RhCo6Al (P-6m2)

RhCo6Al was built from RhCo6Pt (P-6m2) by replacing Pt by Al.

The geometry is from r2SCAN (VASP, 450 eV cutoff) under symmetry constraints. Single-point runs followed with the hybrid HSE06 (VASP) and PBEsol+SOC (VASP). Values from PBEsol (Quantum ESPRESSO) follow a separate relaxation.

Computing times, on virtual CPUs of a shared Intel Xeon server
Method | k-points | One run
r2SCAN (VASP) | 8×8×9 | not given
r2SCAN (GPAW) | 8×8×9 | 7.3 min on 8 CPUs
PBEsol (Quantum ESPRESSO) | 8×8×9 | not given
PBEsol+SOC (VASP) | 8×8×9 | not given
HSE06 (VASP) | 6×6×8 | not given
PBEsol+DMFT (w2dynamics) | 12×12×12 | not given
One run is the wall time to compute the 8-atom cell from scratch, at fixed geometry with those k-points, plus any analysis of its bands, orbitals and charges, which differs between methods. HSE06 (VASP) takes its exact exchange from every second k-point along each axis. DMFT's k-points and times are for primitive cells, which can have fewer atoms, and one run covers its bands and all the iterations of its loop.

r2SCAN tends to overstate a metal's moments. HSE06 tends to make a metal's bands too wide and its moments too large, so a GGA is often nearer to measurement. The density of states is a broadened average over interpolated bands, and can be 20% or more from the value at the Fermi level itself. The spins were started parallel, and another order may lie lower.

The crystal is hexagonal (P-6m2). Its primitive cell in extended XYZ format, in Å:
8
Lattice="5.0714 0 0 -2.5357 4.3919 0 0 0 4.1154" pbc="T T T"
Co 1.287 2.185 0
Co 3.785 2.185 0
Co 2.536 0.022 0
Co 3.772 0.75 2.058
Co 1.299 0.75 2.058
Co 2.536 2.892 2.058
Rh 0 0 0
Al 0 2.928 2.058

At 0 K, the machine-learned potential PET-OMat-S finds no imaginary vibration in a supercell of 64 atoms.

Property | r2SCAN | HSE06 | PBEsol | PBEsol+SOC
Formation energy (eV/atom) | −0.072 | n/a | −0.068 | n/a
Spin moment per atom (μB) | 1.33 | 1.50 | 1.15 | 1.12
Volume per atom (Å³) | 11.46 | n/a | 11.13 | n/a
Density of states at E_F (states/eV per atom) | 0.82 | 0.37 | 1.19 | 1.28

It has no band gap in r2SCAN, and the states at the Fermi level are mainly Co d. It has none in HSE06 either. VdW-DF2 in the program VASP disagrees on the volume per atom, giving 12.35 Å³. Dynamical mean-field theory (PBEsol+DMFT in w2dynamics; U = 7.3 eV and J = 0.88 eV on Co d; U = 4.5 eV and J = 0.67 eV on Rh d) describes the paramagnet at 600 K. Such results depend on U and J. The paramagnet is a Fermi liquid. It has a mass enhancement of 1.9 and no large unscreened d moment.